Relaxed structures: ScInAlN3

In ScInAlN3, one N atom in 12 (next to 3 Al and 3 Sc) was replaced by C, O or S. All runs used one cell of 24 atoms, in which the atoms and the lattice relaxed.

C substituting for N (next to 3 Al and 3 Sc) in ScInAlN3 (P3m1), 1 in 12, relaxed in LDA (Quantum ESPRESSO):
{"group": "P3m1", "cell": {"a": 6.219, "c": 7.543}, "sites": [["Al", "1b", "1/3", "2/3", 0.3299], ["Al", "3d", 0.3379, 0.169, 0.3266], ["C", "1a", 0, 0, 0.1815], ["In", "1a", 0, 0, 0.6618], ["In", "3d", 0.5001, 0.0002, 0.6627], ["N", "1b", "1/3", "2/3", 0.8446], ["N", "1c", "2/3", "1/3", 0.4725], ["N", "3d", 0.1679, 0.3357, 0.4759], ["N", "3d", 0.3341, 0.167, 0.8428], ["N", "3d", 0.5002, 0.0005, 0.1806], ["Sc", "1c", "2/3", "1/3", 0.0093], ["Sc", "3d", 0.1671, 0.3342, 0.0115]]}

O substituting for N (next to 3 Al and 3 Sc) in ScInAlN3 (P3m1), 1 in 12, relaxed in LDA (Quantum ESPRESSO):
{"group": "P3m1", "cell": {"a": 6.167, "c": 7.589}, "sites": [["Al", "1b", "1/3", "2/3", 0.3263], ["Al", "3d", 0.3443, 0.1721, 0.3331], ["In", "1a", 0, 0, 0.6613], ["In", "3d", 0.0006, 0.5003, 0.6636], ["N", "1b", "1/3", "2/3", 0.8422], ["N", "1c", "2/3", "1/3", 0.476], ["N", "3d", 0.1652, 0.3304, 0.47], ["N", "3d", 0.3322, 0.1661, 0.842], ["N", "3d", 0.5007, 0.0015, 0.184], ["O", "1a", 0, 0, 0.183], ["Sc", "1c", "2/3", "1/3", 0.01], ["Sc", "3d", 0.1685, 0.337, 0.0077]]}

S substituting for N (next to 3 Al and 3 Sc) in ScInAlN3 (P3m1), 1 in 12, relaxed in LDA (Quantum ESPRESSO):
{"group": "P3", "cell": {"a": 6.273, "c": 7.694}, "sites": [["Al", "1b", "1/3", "2/3", 0.3283], ["Al", "3d", 0.366, 0.1844, 0.3366], ["In", "1a", 0, 0, 0.6572], ["In", "3d", 0.0021, 0.5006, 0.6644], ["N", "1b", "1/3", "2/3", 0.841], ["N", "1c", "2/3", "1/3", 0.4773], ["N", "3d", 0.1682, 0.8296, 0.4789], ["N", "3d", 0.3342, 0.1671, 0.8391], ["N", "3d", 0.5011, 0.0031, 0.1844], ["S", "1a", 0, 0, 0.1917], ["Sc", "1c", "2/3", "1/3", 0.0085], ["Sc", "3d", 0.1736, 0.3474, 0.9976]]}
